Computed properties of InFeIr2O7 (Imma)

InFeIr2O7 was derived from In2Ir2O7 (Fd-3m) by replacing 50% of the In by Fe in an ordered pattern.

How was it computed?
We optimised the atoms and lattice with plane-wave PBEsol in our DFT code, keeping the symmetry. For comparison we relaxed it with the machine-learned potential PET-OMat-S.

Computing times, on virtual CPUs of a shared AMD EPYC server
Method | k-points | One run
PBEsol (our DFT code) | 6×6×6 | 99 s on 2 CPUs
r2SCAN (our DFT code) | 6×6×6 | 96 s on 2 CPUs
HSE06 (VASP) | 3×3×3 | not given
PET-OMat-S | n/a | under 1 s on 1 CPU
PBEsol+DMFT (w2dynamics) | 6×6×6 | not given
One run is the wall time to compute the 22-atom cell from scratch, at fixed geometry with those k-points, plus any analysis of its bands, orbitals and charges, which differs between methods. DMFT's k-points and times are for primitive cells, which can have fewer atoms, and one run covers its bands and all the iterations of its loop.

PBEsol often misses the gap of magnetic compounds like this one. The density of states is a broadened average over interpolated bands, and can be 20% or more from the value at the Fermi level itself. Bulk InFeIr2O7 was computed with parallel spins. At its relaxed geometry under PBEsol, one antiparallel start ends about 60 meV per magnetic atom lower, so the moment, gap and stability given are not the ground state's.

Where are the atoms?
data_InFeIr2O7
_symmetry_space_group_name_H-M 'Imma'
_symmetry_Int_Tables_number 74
_cell_length_a 6.911
_cell_length_b 6.989
_cell_length_c 9.882
_cell_angle_alpha 90
_cell_angle_beta 90
_cell_angle_gamma 90
loop_
_atom_site_label
_atom_site_fract_x
_atom_site_fract_y
_atom_site_fract_z
O1 0 0.25 0.347
O2 0 0.25 0.6518
O3 0.2135 0.5301 0.1281
O4 0 0.25 0.0799
Fe1 0.25 0.25 0.25
In1 0 0 0.5
Ir1 0.25 0.25 0.75
Ir2 0 0 0

What does the calculation predict?
Property | Method and value
Formation energy (eV/atom) | PBEsol gives −1.033
Spin moment per atom (μB) | PBEsol gives 0.30
Volume per atom (Å³) | PBEsol gives 10.85, PET-OMat-S gives 11.60
Density of states within 0.4 eV of E_F (states/eV per atom) | PBEsol gives 0.66

It has no band gap in PBEsol, and the states at the Fermi level are mainly Ir d, O p and Fe d. The hybrid HSE06 in our DFT code has no result, as its electronic state failed the program's own checks. Dynamical mean-field theory (PBEsol+DMFT in w2dynamics; U = 7.2 eV and J = 0.82 eV on Fe d; a static U of 8 eV on O p) describes the paramagnet at 600 K. Such results depend on U and J, and some true Mott insulators stay metals. The paramagnet is a metal whose carriers scatter off the localised d electrons of Fe, so no mass enhancement is given. It has unscreened d moments of up to 4.7 μB.

What is known of its stability?
At 0 K, PBEsol finds it unstable in this magnetic order. Its PBEsol energy of mixing from In2Ir2O7 and Fe2Ir2O7 in the Fd-3m structure is −10 meV/atom.